ZnPbSi4N2 (P-6m2)

This crystal was derived from ZnPbGe4N2 (P-6m2; itself made from Ti2AlN by substitution) by replacing Ge by Si.

Method
Structure relaxed by r2SCAN+rVV10 in our DFT code. Relaxed separately: rVV10 (our DFT code).

Computing times, on virtual CPUs of a shared Intel Xeon server
Method | k-points | One run
r2SCAN+rVV10 (our DFT code) | 13×13×2 | 2.7 min on 1 CPU
r2SCAN+rVV10 (VASP) | 13×13×2 | not given
rVV10 (our DFT code) | 13×13×2 | 3.2 min on 1 CPU
r2SCAN-L (VASP) | 13×13×2 | not given
r2SCAN (our DFT code) | 13×13×2 | 68 s on 1 CPU
HSE06 (our DFT code) | 11×11×2 | 5.1 min on 4 CPUs
One run is the wall time to compute the 8-atom cell from scratch, at fixed geometry with those k-points, plus any analysis of its bands, orbitals and charges, which differs between methods.

A machine-learned potential finds that this structure, once disturbed, distorts and gains at least 119 meV per atom. The density of states is a broadened average over interpolated bands, and can be 20% or more from the value at the Fermi level itself.

Structure
The crystal is hexagonal (P-6m2). Its primitive cell in JSON:
{"lattice_angstrom": [[2.9405, 0.0, 0.0], [-1.4702, 2.5465, 0.0], [0.0, 0.0, 17.3795]], "species": ["N", "N", "Zn", "Si", "Si", "Si", "Si", "Pb"], "fractional": [[0.6667, 0.3333, 0.6863], [0.6667, 0.3333, 0.3137], [0.3333, 0.6667, 0.0], [0.0, 0.0, 0.8827], [0.3333, 0.6667, 0.3438], [0.3333, 0.6667, 0.6562], [0.0, 0.0, 0.1173], [0.0, 0.0, 0.5]]}

Stability
In r2SCAN+rVV10 it is unstable against its elements.

Properties
Method | Formation energy (eV/atom) | Volume per atom (Å³) | Density of states at E_F (states/eV per atom)
r2SCAN+rVV10 | 0.173 | 16.27 | 0.36
rVV10 | 0.223 | 17.08 | 0.42

It has no band gap in r2SCAN+rVV10. It has none in HSE06 either.